Crystal record: Li2TaNbO6 (Cm)

The starting structure is that of KNbO3 (R3m), with K replaced by Li and half of the Nb replaced by Ta in one ordered arrangement.

Method
PBE: plane-wave DFT (VASP), gave the structure
HSE06@PBE: hybrid DFT (GPAW), at the PBE geometry
MACE-MPA-0: machine-learned potential, relaxed for itself

Computing times, on virtual CPUs of a shared server
Method | k-points | One run
PBE (VASP) | 6×6×3 | not given
SCAN (VASP) | 6×6×3 | not given
HSE06@PBE (GPAW) | 3×3×2 | 1.9 min on 2 CPUs
MACE-MPA-0 | n/a | under 1 s on 1 CPU
One run is the wall time to compute the 10-atom cell from scratch, at fixed geometry with those k-points, plus any analysis of its bands, orbitals and charges, which differs between methods.

A machine-learned potential finds that this structure, once disturbed, distorts and gains at least 83 meV per atom. The HSE06@PBE k-mesh misses a band edge, which was reached by a step of 0.26 eV along the PBE bands.

Structure
The crystal is monoclinic (Cm). Its primitive cell in extended XYZ format, in Å:
10
Lattice="2.8603 -2.7767 -0.0508 2.8603 2.7767 -0.0508 -0.1749 0 7.9576" pbc="T T T"
Li 0.423 0 3.624
Li 0.363 0 7.587
O 3.828 1.439 6.151
O 3.828 -1.439 6.151
O 2.395 0 4.124
O 3.922 1.44 2.182
O 3.922 -1.44 2.182
O 2.479 0 0.137
Nb 2.65 0 5.992
Ta 2.683 0 2.02

Properties
Band gap (eV): PBE gives 2.87, HSE06@PBE gives 4.70
Formation energy (eV/atom): PBE gives −2.593, MACE-MPA-0 gives −2.674
Volume per atom (Å³): PBE gives 12.64, MACE-MPA-0 gives 12.84
Bulk modulus (GPa): MACE-MPA-0 gives 136
Harmonic-mean hole mass (m_e): PBE gives 1.70

In PBE the gap is indirect; the valence edge is mainly O p; the conduction edge is mainly Nb d and Ta d.

Experiment
A sample of this composition has been made, with a cell that fits R3c (Buryy et al., 2021).

Stability
At 0 K, MACE-MPA-0 finds it unstable, with imaginary vibration in a supercell of 40 atoms (down to 128i cm⁻¹).